AsTaBr8 (P2/m)

AsTaBr8 was derived from SbTaF8 (P2/m; itself made from VF4 by substitution) by replacing F by Br, then replacing Sb by As.

Method
The geometry is from PBE+D3(BJ) (our DFT code, 420 eV cutoff) under symmetry constraints. Single-point runs followed with the hybrid HSE06@PBE (GPAW). Values from the machine-learned potential PET-OMat-S+D3(BJ) follow a separate relaxation.

Computing times, on virtual CPUs of a shared Intel Xeon (Granite Rapids) server
Method | k-points | One run
PBE+D3(BJ) (our DFT code) | 4×3×4 | 79 s on 1 CPU
r2SCAN+D3(BJ)-ATM (our DFT code) | 4×3×4 | 42 s on 1 CPU
HSE06@PBE (GPAW) | 2×2×2 | not given
PET-OMat-S+D3(BJ) | n/a | under 1 s on 1 CPU
One run is the wall time to compute the 10-atom cell from scratch, at fixed geometry with those k-points, plus any analysis of its bands, orbitals and charges, which differs between methods.

A machine-learned potential finds that this structure, once disturbed, distorts and gains at least 10 meV per atom. The formation energy's elemental references include the Br2 molecule.

Properties
Band gap (eV): PBE+D3(BJ) gives 0.43, HSE06@PBE gives 1.24
Formation energy (eV/atom): PBE+D3(BJ) gives −0.849, PET-OMat-S+D3(BJ) gives −0.906
Volume per atom (Å³): PBE+D3(BJ) gives 29.75, PET-OMat-S+D3(BJ) gives 29.77
Bulk modulus (GPa): PBE+D3(BJ) gives 16, PET-OMat-S+D3(BJ) gives 15

In PBE+D3(BJ) the gap is indirect; the valence edge is mainly Br p; the conduction edge is mainly Ta d, Br p and As p.

Stability
At 0 K, PBE+D3(BJ) finds it unstable, with imaginary vibration at the zone centre (down to 58i cm⁻¹).

Structure
{"space_group": "P2/m (No. 10)", "abc_angstrom": [6.03, 7.419, 6.664], "angles": [90, 93.8, 90], "sites": [["Br", "2n", 0.2428, 0.5, 0.322], ["Br", "4o", 0.7432, 0.2419, 0.181], ["Br", "2m", 0.2704, 0, 0.2908], ["As", "1b", 0, 0.5, 0], ["Ta", "1d", 0.5, 0, 0]]}